Bi2YLuO6 (P3m1)

This crystal was built from La2YLuO6 (P3m1; itself made from La2O3 by substitution) by replacing La by Bi.

The geometry is from PBEsol (VASP, 520 eV cutoff) under symmetry constraints. Single-point runs followed with the hybrid HSE06@PBE (GPAW). Values from the machine-learned potential SevenNet-l3i5 follow a separate relaxation.

Computing times, on virtual CPUs of a shared server
Method | k-points | One run
PBEsol (VASP) | 8×8×2 | not given
r2SCAN+rVV10 (VASP) | 8×8×2 | not given
HSE06@PBE (GPAW) | 5×5×1 | 1.7 min on 4 CPUs
SevenNet-l3i5 | n/a | under 1 s on 1 CPU
One run is the wall time to compute the 10-atom cell from scratch, at fixed geometry with those k-points, plus any analysis of its bands, orbitals and charges, which differs between methods.

A machine-learned potential finds that this structure, once disturbed, distorts and gains at least 24 meV per atom. Spin-orbit coupling is left out of the properties listed below, though the crystal holds Bi. PBEsol (VASP): With the Lu_3 pseudopotential, Lu's bonds to O and F come out up to about 1% shorter than in all-electron runs with the same functional, and volumes up to 4% smaller.

The crystal is trigonal (P3m1). Its primitive cell in extended XYZ format, in Å:
10
Lattice="3.6954 0 0 -1.8477 3.2003 0 0 0 11.8372" pbc="T T T"
O 0 0 2.18
O 1.848 1.067 3.794
O 0 2.134 11.623
O 0 0 8.179
O 1.848 1.067 9.763
O 0 2.134 5.782
Y 0 0 4.487
Bi 1.848 1.067 1.455
Bi 1.848 1.067 7.449
Lu 0 0 10.392

Y has 7 O at 2.24 to 2.50 Å; Lu has 7 O at 2.21 to 2.46 Å; Bi has 7 O at 2.25 to 2.71 Å.

At 0 K, SevenNet-l3i5 finds no imaginary vibration in a supercell of 40 atoms.

Property | Method and value
Band gap (eV) | PBEsol gives 2.13, HSE06@PBE gives 3.35
Formation energy (eV/atom) | PBEsol gives −2.438, SevenNet-l3i5 gives −2.318
Volume per atom (Å³) | PBEsol gives 14.00, SevenNet-l3i5 gives 14.56
Bulk modulus (GPa) | SevenNet-l3i5 gives 125
Harmonic-mean electron mass (m_e) | PBEsol gives 0.449
Harmonic-mean hole mass (m_e) | PBEsol gives 0.54

In PBEsol the gap is direct; the valence edge is mainly O p.